Relaxed structures: Mg2LaPd2

Films of Mg2LaPd2 with (100) faces were cut to different thicknesses. Each has the bulk's composition, and bare surfaces. Indices refer to the conventional cell of the ordered crystal (I4/mmm). The in-plane lattice was held at the bulk's, and all atoms relaxed.

The (100) surface of Mg2LaPd2 (I4/mmm), 4.1 Å film, relaxed in r2SCAN:
10
Lattice="12.3827 0 0 0 4.166 0 0 0 15.0577" pbc="T T F"
Mg 3.013 0 6.388
Mg 9.37 0 6.388
Pd 1.374 2.083 6.751
La 6.191 2.083 6.819
Pd 11.009 2.083 6.751
La 0 0 8.239
Pd 4.818 0 8.307
Pd 7.565 0 8.307
Mg 3.179 2.083 8.669
Mg 9.204 2.083 8.669

The (100) surface of Mg2LaPd2 (I4/mmm), 4.1 Å film, relaxed in PBEsol:
10
Lattice="12.371 0 0 0 4.1152 0 0 0 15.0577" pbc="T T F"
Mg 3.029 0 6.374
Mg 9.342 0 6.374
Pd 1.363 2.058 6.739
Pd 11.008 2.058 6.739
La 6.185 2.058 6.861
La 0 0 8.196
Pd 4.823 0 8.319
Pd 7.548 0 8.319
Mg 3.156 2.058 8.684
Mg 9.215 2.058 8.684

The (100) surface of Mg2LaPd2 (I4/mmm), 6.2 Å film, relaxed in r2SCAN:
15
Lattice="12.3827 0 0 0 4.166 0 0 0 17.1155" pbc="T T F"
Mg 3.01 0 6.372
Mg 9.372 0 6.372
Pd 1.329 2.083 6.574
Pd 11.053 2.083 6.574
La 6.191 2.083 6.777
La 0 0 8.558
Pd 4.783 0 8.558
Pd 7.599 0 8.558
Mg 3.026 2.083 8.558
Mg 9.357 2.083 8.558
La 6.191 2.083 10.338
Pd 1.329 2.083 10.541
Pd 11.053 2.083 10.541
Mg 3.01 0 10.744
Mg 9.372 0 10.744

The (100) surface of Mg2LaPd2 (I4/mmm), 6.2 Å film, relaxed in PBEsol:
15
Lattice="12.371 0 0 0 4.1152 0 0 0 17.1155" pbc="T T F"
Mg 3.011 0 6.368
Mg 9.36 0 6.368
Pd 1.316 2.058 6.612
Pd 11.055 2.058 6.612
La 6.185 2.058 6.798
La 0 0 8.558
Pd 4.799 0 8.558
Pd 7.572 0 8.558
Mg 3.037 2.058 8.558
Mg 9.334 2.058 8.558
La 6.185 2.058 10.317
Pd 1.316 2.058 10.503
Pd 11.055 2.058 10.503
Mg 3.011 0 10.747
Mg 9.36 0 10.747

The (100) surface of Mg2LaPd2 (I4/mmm), 8.2 Å film, relaxed in r2SCAN:
20
Lattice="12.3827 0 0 0 4.166 0 0 0 19.1732" pbc="T T F"
Mg 2.999 0 6.347
Mg 9.384 0 6.347
Pd 1.327 2.083 6.544
Pd 11.056 2.083 6.544
La 6.191 2.083 6.834
La 0 0 8.444
Pd 4.796 0 8.442
Pd 7.587 0 8.442
Mg 3.038 2.083 8.518
Mg 9.345 2.083 8.518
Mg 3.154 0 10.656
Mg 9.229 0 10.656
Pd 1.396 2.083 10.731
La 6.191 2.083 10.729
Pd 10.987 2.083 10.731
La 0 0 12.339
Pd 4.864 0 12.629
Pd 7.518 0 12.629
Mg 3.192 2.083 12.826
Mg 9.19 2.083 12.826

The (100) surface of Mg2LaPd2 (I4/mmm), 8.2 Å film, relaxed in PBEsol:
20
Lattice="12.371 0 0 0 4.1152 0 0 0 19.1732" pbc="T T F"
Mg 3.011 0 6.359
Mg 9.36 0 6.359
Pd 1.316 2.058 6.582
Pd 11.055 2.058 6.582
La 6.185 2.058 6.878
La 0 0 8.438
Pd 4.812 0 8.472
Pd 7.559 0 8.472
Mg 3.042 2.058 8.528
Mg 9.329 2.058 8.528
Mg 3.143 0 10.646
Mg 9.227 0 10.646
Pd 1.373 2.058 10.701
La 6.185 2.058 10.735
Pd 10.998 2.058 10.701
La 0 0 12.295
Pd 4.87 0 12.591
Pd 7.501 0 12.591
Mg 3.174 2.058 12.814
Mg 9.197 2.058 12.814

The (100) surface of Mg2LaPd2 (I4/mmm), 10.3 Å film, relaxed in r2SCAN:
25
Lattice="12.3827 0 0 0 4.166 0 0 0 21.231" pbc="T T F"
Mg 2.978 0 6.332
Mg 9.404 0 6.332
Pd 1.32 2.083 6.57
Pd 11.062 2.083 6.57
La 6.191 2.083 6.789
Pd 4.801 0 8.412
Pd 7.582 0 8.412
La 0 0 8.508
Mg 3.06 2.083 8.493
Mg 9.322 2.083 8.493
Mg 3.138 0 10.615
Mg 9.245 0 10.615
Pd 1.372 2.083 10.615
La 6.191 2.083 10.615
Pd 11.011 2.083 10.615
La 0 0 12.723
Mg 3.06 2.083 12.738
Mg 9.322 2.083 12.738
Pd 4.801 0 12.819
Pd 7.582 0 12.819
La 6.191 2.083 14.442
Pd 1.32 2.083 14.661
Pd 11.062 2.083 14.661
Mg 2.978 0 14.899
Mg 9.404 0 14.899

The (100) surface of Mg2LaPd2 (I4/mmm), 10.3 Å film, relaxed in PBEsol:
25
Lattice="12.371 0 0 0 4.1152 0 0 0 21.231" pbc="T T F"
Mg 2.987 0 6.353
Mg 9.384 0 6.353
Pd 1.308 2.058 6.619
Pd 11.063 2.058 6.619
La 6.185 2.058 6.838
Pd 4.814 0 8.443
Pd 7.557 0 8.443
La 0 0 8.521
Mg 3.06 2.058 8.517
Mg 9.311 2.058 8.517
Mg 3.131 0 10.615
Mg 9.24 0 10.615
Pd 1.352 2.058 10.615
La 6.185 2.058 10.615
Pd 11.019 2.058 10.615
La 0 0 12.71
Mg 3.06 2.058 12.714
Mg 9.311 2.058 12.714
Pd 4.814 0 12.788
Pd 7.557 0 12.788
La 6.185 2.058 14.393
Pd 1.308 2.058 14.611
Pd 11.063 2.058 14.611
Mg 2.987 0 14.877
Mg 9.384 0 14.877
